Computed properties of Pb4ZnSnHg2Te8 (C2/m)

Pb4ZnSnHg2Te8 was derived from Pb2SnHgSe4 (P2/m) by replacing Se by Te, then replacing 50% of the Sn by Zn in an ordered pattern.

VASP relaxed the cell in r2SCAN, with PBE PAW potentials (Zn, Sn_d, Te, Hg, Pb_d), a 450 eV cutoff, Gaussian smearing of 0.1 eV. That geometry also served for the hybrid HSE06 (VASP). A copy was also relaxed with PBEsol (VASP).

Computing times, on virtual CPUs of a shared AMD EPYC server
Method | k-points | One run
r2SCAN (VASP) | 4×4×4 | not given
r2SCAN (GPAW) | 4×4×4 | 28 min on 8 CPUs
PBEsol (VASP) | 4×4×4 | not given
v2-sregTM (VASP) | 4×4×4 | not given
HSE06 (VASP) | 4×4×4 | not given
One run is the wall time to compute the 16-atom cell from scratch, at fixed geometry with those k-points, plus any analysis of its bands, orbitals and charges, which differs between methods. HSE06 (VASP) takes its exact exchange from every second k-point along each axis.

A machine-learned potential finds that this structure, once disturbed, distorts and gains at least 42 meV per atom. HSE06 tends to make a metal's bands too wide and its moments too large, so a GGA is often nearer to measurement. The density of states is a broadened average over interpolated bands, and can be 20% or more from the value at the Fermi level itself.

The crystal is monoclinic (C2/m). Its primitive cell in extended XYZ format, in Å:
16
Lattice="5.0913 0 7.3211 -7.7211 4.4468 -0.0193 -7.7211 -4.4468 -0.0193" pbc="T T T"
Te 0.033 0 5.294
Te -7.786 0 5.363
Te -10.384 0 1.989
Te -2.565 0 1.92
Te -6.408 -2.305 1.95
Te -6.408 2.305 1.95
Te -3.943 -2.305 5.333
Te -3.943 2.305 5.333
Zn 2.546 0 3.661
Sn -5.175 0 3.641
Hg -1.315 2.223 3.651
Hg -1.315 -2.223 3.651
Pb 0 0 0
Pb -7.721 0 -0.019
Pb -3.861 -2.223 -0.01
Pb -3.861 2.223 -0.01

Property | r2SCAN | HSE06 | PBEsol
Formation energy (eV/atom) | −0.289 | n/a | −0.219
Volume per atom (Å³) | 31.37 | n/a | 30.07
Density of states within 0.4 eV of E_F (states/eV per atom) | 0.26 | 0.17 | 0.31

It has no band gap in r2SCAN. It has none in HSE06 either.

At 0 K, the machine-learned potential PET-MAD-S 1.6 finds it unstable, with imaginary vibration at the zone centre (down to 49i cm⁻¹).